Relaxed structures: Pd3Ni3Ag2Sn4

One point defect at a time was put into Pd3Ni3Ag2Sn4: Ni vacancy (11-fold site); Ag vacancy (site 2 of 2); Sn vacancy (site 2 of 2). The perfect cell has 24 atoms. Its lattice was held, and the atoms relaxed.

Pd3Ni3Ag2Sn4 (P2/m), relaxed in r2SCAN:
{"group": "P2/m", "cell": {"a": 5.576, "b": 4.48, "c": 7.765, "beta": 90.7}, "sites": [["Ag", "1d", 0.5, 0, 0], ["Ag", "1h", 0.5, 0.5, 0.5], ["Ni", "1a", 0, 0, 0], ["Ni", "2m", 0.2448, 0, 0.3224], ["Pd", "1f", 0, 0.5, 0.5], ["Pd", "2n", 0.2868, 0.5, 0.8376], ["Sn", "2m", 0.2299, 0, 0.656], ["Sn", "2n", 0.2038, 0.5, 0.1708]]}

Pd3Ni3Ag2Sn4 (P2/m), relaxed in PBEsol:
{"group": "P2/m", "cell": {"a": 5.524, "b": 4.456, "c": 7.717, "beta": 90.64}, "sites": [["Ag", "1d", 0.5, 0, 0], ["Ag", "1h", 0.5, 0.5, 0.5], ["Ni", "1a", 0, 0, 0], ["Ni", "2m", 0.2508, 0, 0.323], ["Pd", "1f", 0, 0.5, 0.5], ["Pd", "2n", 0.2855, 0.5, 0.8376], ["Sn", "2m", 0.2306, 0, 0.6565], ["Sn", "2n", 0.2062, 0.5, 0.1713]]}

A neutral Ni vacancy (11-fold site) in Pd3Ni3Ag2Sn4 (P2/m), 24-atom cell, relaxed in r2SCAN:
23
Lattice="-5.5761 -4.4798 0.0343 5.5761 -4.4798 -0.0343 -0.0472 4.4798 7.7653" pbc="T T T"
Ag -2.8 -4.48 0.048
Ag 2.746 -4.48 0.004
Ni -0.014 -4.48 0.115
Pd -1.579 -6.753 1.298
Pd -1.579 -2.207 1.298
Sn 1.16 -6.815 1.365
Sn 1.16 -2.144 1.365
Ni 1.449 -4.48 2.485
Sn -1.157 -4.48 2.629
Sn -1.371 0 2.744
Ag -2.813 -2.237 3.921
Pd -0.015 -2.166 3.878
Ag 2.764 -2.243 3.887
Pd -0.015 2.166 3.878
Sn 1.183 -4.48 5.072
Sn 1.311 0 5.057
Ni -1.583 -4.48 5.173
Ni -1.246 0 5.312
Sn -1.217 -2.252 6.449
Sn -1.217 2.252 6.449
Pd 1.512 -2.243 6.512
Pd 1.512 2.243 6.512
Ni -0.094 -4.48 7.465

A neutral Ni vacancy (11-fold site) in Pd3Ni3Ag2Sn4 (P2/m), 24-atom cell, relaxed in PBEsol:
23
Lattice="-5.5237 -4.456 0.0312 5.5237 -4.456 -0.0312 -0.0428 4.456 7.717" pbc="T T T"
Ag -2.761 -4.456 0.019
Ag 2.724 -4.456 0.002
Ni -0.013 -4.456 0.083
Pd -1.561 -6.71 1.287
Pd -1.561 -2.202 1.287
Sn 1.166 -6.819 1.373
Sn 1.166 -2.093 1.373
Ni 1.437 -4.456 2.445
Sn -1.161 -4.456 2.611
Sn -1.343 0 2.704
Ag -2.784 -2.224 3.897
Pd -0.017 -2.181 3.865
Ag 2.74 -2.232 3.866
Pd -0.017 2.181 3.865
Sn 1.217 -4.456 5.044
Sn 1.29 0 5.015
Ni -1.548 -4.456 5.146
Ni -1.296 0 5.257
Sn -1.211 -2.24 6.407
Sn -1.211 2.24 6.407
Pd 1.492 -2.221 6.481
Pd 1.492 2.221 6.481
Ni -0.085 -4.456 7.484

A neutral Ag vacancy (site 2 of 2) in Pd3Ni3Ag2Sn4 (P2/m), 24-atom cell, relaxed in r2SCAN:
{"group": "C2/m", "cell": {"a": 11.152, "b": 8.96, "c": 9.505, "beta": 125.22}, "sites": [["Ag", "2d", 0, 0.5, 0.5], ["Ag", "4e", 0.25, 0.25, 0], ["Ni", "4g", 0, 0.2521, 0], ["Ni", "8j", 0.0429, 0.2541, 0.3185], ["Pd", "4i", 0.217, 0, 0.1636], ["Pd", "4i", 0.2262, 0.5, 0.1653], ["Pd", "4i", 0.2429, 0, 0.5001], ["Sn", "4i", 0.0183, 0.5, 0.832], ["Sn", "4i", 0.0187, 0, 0.8219], ["Sn", "8j", 0.1989, 0.2455, 0.6474]]}

A neutral Ag vacancy (site 2 of 2) in Pd3Ni3Ag2Sn4 (P2/m), 24-atom cell, relaxed in PBEsol:
{"group": "C2/m", "cell": {"a": 11.048, "b": 8.912, "c": 9.44, "beta": 125.17}, "sites": [["Ag", "2d", 0, 0.5, 0.5], ["Ag", "4e", 0.25, 0.25, 0], ["Ni", "4g", 0, 0.2512, 0], ["Ni", "8j", 0.0408, 0.2541, 0.3188], ["Pd", "4i", 0.217, 0, 0.1638], ["Pd", "4i", 0.2247, 0.5, 0.165], ["Pd", "4i", 0.243, 0, 0.5001], ["Sn", "4i", 0.0196, 0.5, 0.8314], ["Sn", "4i", 0.0198, 0, 0.8219], ["Sn", "8j", 0.1987, 0.2456, 0.6481]]}

A neutral Sn vacancy (site 2 of 2) in Pd3Ni3Ag2Sn4 (P2/m), 24-atom cell, relaxed in r2SCAN:
23
Lattice="-5.5761 -4.4798 0.0343 5.5761 -4.4798 -0.0343 -0.0472 4.4798 7.7653" pbc="T T T"
Ag 2.785 -4.48 0.002
Ag -2.81 -4.48 0.126
Ni 0.023 0 0.064
Pd -1.563 -6.659 1.297
Pd -1.563 -2.3 1.297
Sn 1.112 -6.58 1.394
Sn 1.112 -2.379 1.394
Ni 1.365 0 2.46
Sn -1.158 0 2.614
Ni 1.902 -4.48 2.653
Ag 2.831 -2.04 3.822
Ag -2.745 -2.44 3.857
Pd 0.002 -2.168 3.933
Pd 0.002 2.168 3.933
Sn 1.068 -4.48 5.033
Ni -1.805 0 5.142
Sn 1.299 0 5.094
Ni -1.487 -4.48 5.346
Sn -1.245 -2.196 6.438
Sn -1.245 2.196 6.438
Pd 1.496 -2.296 6.535
Pd 1.496 2.296 6.535
Ni -0.09 0 7.335

A neutral Sn vacancy (site 2 of 2) in Pd3Ni3Ag2Sn4 (P2/m), 24-atom cell, relaxed in PBEsol:
23
Lattice="-5.5237 -4.456 0.0312 5.5237 -4.456 -0.0312 -0.0428 4.456 7.717" pbc="T T T"
Ag 2.781 -4.456 0.022
Pd -1.6 -6.54 1.337
Pd -1.6 -2.371 1.337
Sn 1.083 -6.494 1.398
Sn 1.083 -2.418 1.398
Ni 1.471 0 2.388
Sn -1.066 0 2.5
Ni 1.956 -4.456 2.702
Ag 2.786 -2.068 3.847
Ag -2.738 -2.388 3.878
Pd -0.011 -2.183 3.908
Pd -0.011 2.183 3.908
Ni -1.634 0 5.038
Sn 1.245 0 5.032
Sn 1.085 -4.456 5.053
Ni -1.507 -4.456 5.28
Sn -1.266 -2.193 6.424
Sn -1.266 2.193 6.424
Pd 1.451 -2.232 6.503
Pd 1.451 2.232 6.503
Ni -0.095 0 7.353
Ni -5.546 0 7.734
Ag -2.846 0 7.727
